Relaxed structures: Si3N4

Biaxial strain was applied to Si3N4 in the (10-10) plane. Positive strain is tensile. The atoms and the rest of the lattice relaxed, so that the only stress is the imposed one.

Si3N4 (P63/m), -2% biaxial strain in the (10-10) plane, relaxed in PBEsol (VASP):
{"group": "P2_1/m", "cell": {"a": 7.474, "b": 2.853, "c": 7.673, "beta": 119.12}, "sites": [["N", "2e", 0.025, 0.75, 0.6975], ["N", "2e", 0.3077, 0.75, 0.3367], ["N", "2e", 0.3243, 0.25, 0.0274], ["N", "2e", 0.3348, 0.25, 0.6704], ["Si", "2e", 0.1715, 0.25, 0.7693], ["Si", "2e", 0.2393, 0.25, 0.4148], ["Si", "2e", 0.4041, 0.75, 0.1727]]}

Si3N4 (P63/m), -1% biaxial strain in the (10-10) plane, relaxed in PBEsol (VASP):
{"group": "P2_1/m", "cell": {"a": 7.551, "b": 2.882, "c": 7.65, "beta": 119.57}, "sites": [["N", "2e", 0.0274, 0.75, 0.6985], ["N", "2e", 0.304, 0.75, 0.3333], ["N", "2e", 0.3273, 0.25, 0.0284], ["N", "2e", 0.3341, 0.25, 0.6685], ["Si", "2e", 0.1728, 0.25, 0.7684], ["Si", "2e", 0.2359, 0.25, 0.4105], ["Si", "2e", 0.4053, 0.75, 0.1733]]}

Si3N4 (P63/m), +1% biaxial strain in the (10-10) plane, relaxed in PBEsol (VASP):
{"group": "P2_1/m", "cell": {"a": 7.604, "b": 2.94, "c": 7.604, "beta": 119.13}, "sites": [["N", "2e", 0.0299, 0.25, 0.7031], ["N", "2e", 0.3016, 0.25, 0.3325], ["N", "2e", 0.3311, 0.75, 0.0317], ["N", "2e", 0.3324, 0.75, 0.6674], ["Si", "2e", 0.1733, 0.75, 0.7709], ["Si", "2e", 0.2326, 0.75, 0.4073], ["Si", "2e", 0.4082, 0.25, 0.175]]}

Si3N4 (P63/m), +2% biaxial strain in the (10-10) plane, relaxed in PBEsol (VASP):
{"group": "P2_1/m", "cell": {"a": 7.58, "b": 2.969, "c": 7.582, "beta": 118.26}, "sites": [["N", "2e", 0.0301, 0.25, 0.7067], ["N", "2e", 0.3026, 0.25, 0.3347], ["N", "2e", 0.3315, 0.75, 0.668], ["N", "2e", 0.3321, 0.75, 0.0337], ["Si", "2e", 0.1726, 0.75, 0.7742], ["Si", "2e", 0.2326, 0.75, 0.4081], ["Si", "2e", 0.4099, 0.25, 0.176]]}

Si3N4 (P63/m), +2% biaxial strain in the (10-10) plane, other dimensions held, relaxed in PBEsol (VASP):
{"group": "P2_1/m", "cell": {"a": 7.665, "b": 2.969, "c": 7.665, "beta": 119.01}, "sites": [["N", "2e", 0.0333, 0.75, 0.3315], ["N", "2e", 0.2955, 0.75, 0.9687], ["N", "2e", 0.3326, 0.25, 0.6676], ["N", "2e", 0.3328, 0.25, 0.3004], ["Si", "2e", 0.1765, 0.25, 0.4082], ["Si", "2e", 0.2273, 0.25, 0.8253], ["Si", "2e", 0.4072, 0.75, 0.231]]}
